Relaxed structures: Ge2SiN4

Shear strain was applied to Ge2SiN4 between [100] and [010]. The strain is the decrease of the right angle between them, in hundredths of a radian. Indices refer to the conventional cell of the ordered crystal (Cc). On the cubic axes of the simpler crystal in which Si and Ge aren't told apart, [010] is of the type <110> and [100] is of the type <100>. Only the atoms relaxed in the strained cells.

Ge2SiN4 (Cc), +1.2% shear strain between [100] and [010], relaxed in PBE (Quantum ESPRESSO):
14
Lattice="-3.4229 -4.7839 0.0001 -3.3658 4.7431 0.0001 3.3839 0.0203 -4.7545" pbc="T T T"
N -1.47 -2.64 -4.692
N 1.423 -2.347 -4.5
Ge -1.716 0.576 -4.196
Ge -0.831 3.564 -3.55
Si -1.711 -2.96 -2.956
N 1.504 0.103 -2.676
N -1.516 0.283 -2.394
N -3.165 -2.152 -2.317
N -0.268 -2.407 -2.121
Ge -0.007 -0.587 -1.825
Ge -2.539 1.175 -1.155
Si -3.405 -1.831 -0.583
N -3.587 -0.111 -0.295
N -3.179 4.449 -0.021

Ge2SiN4 (Cc), +2.4% shear strain between [100] and [010], relaxed in PBE (Quantum ESPRESSO):
14
Lattice="-3.4515 -4.8042 0.0001 -3.3372 4.7228 0.0001 3.3839 0.0406 -4.7545" pbc="T T T"
N -1.483 -2.65 -4.691
N 1.407 -2.337 -4.5
Ge -1.72 0.566 -4.192
Ge -0.809 3.557 -3.559
Si -1.724 -2.968 -2.954
N 1.506 0.114 -2.679
N -1.517 0.272 -2.392
N -3.18 -2.171 -2.317
N -0.282 -2.408 -2.12
Ge -0.003 -0.587 -1.829
Ge -2.532 1.158 -1.146
Si -3.42 -1.85 -0.585
N -3.59 -0.131 -0.293
N -3.149 4.427 -0.023

Ge2SiN4 (Cc), +3.6% shear strain between [100] and [010], relaxed in PBE (Quantum ESPRESSO):
14
Lattice="-3.4801 -4.8246 0.0001 -3.3086 4.7024 0.0001 3.3839 0.0609 -4.7545" pbc="T T T"
N -1.495 -2.659 -4.69
N 1.392 -2.328 -4.5
Ge -1.724 0.556 -4.189
Ge -0.787 3.55 -3.569
Si -1.737 -2.977 -2.952
N 1.508 0.125 -2.683
N -1.517 0.261 -2.39
N -3.195 -2.19 -2.318
N -0.297 -2.408 -2.118
Ge 0.001 -0.587 -1.833
Ge -2.525 1.14 -1.136
Si -3.435 -1.869 -0.587
N -3.593 -0.15 -0.292
N -3.12 4.405 -0.025
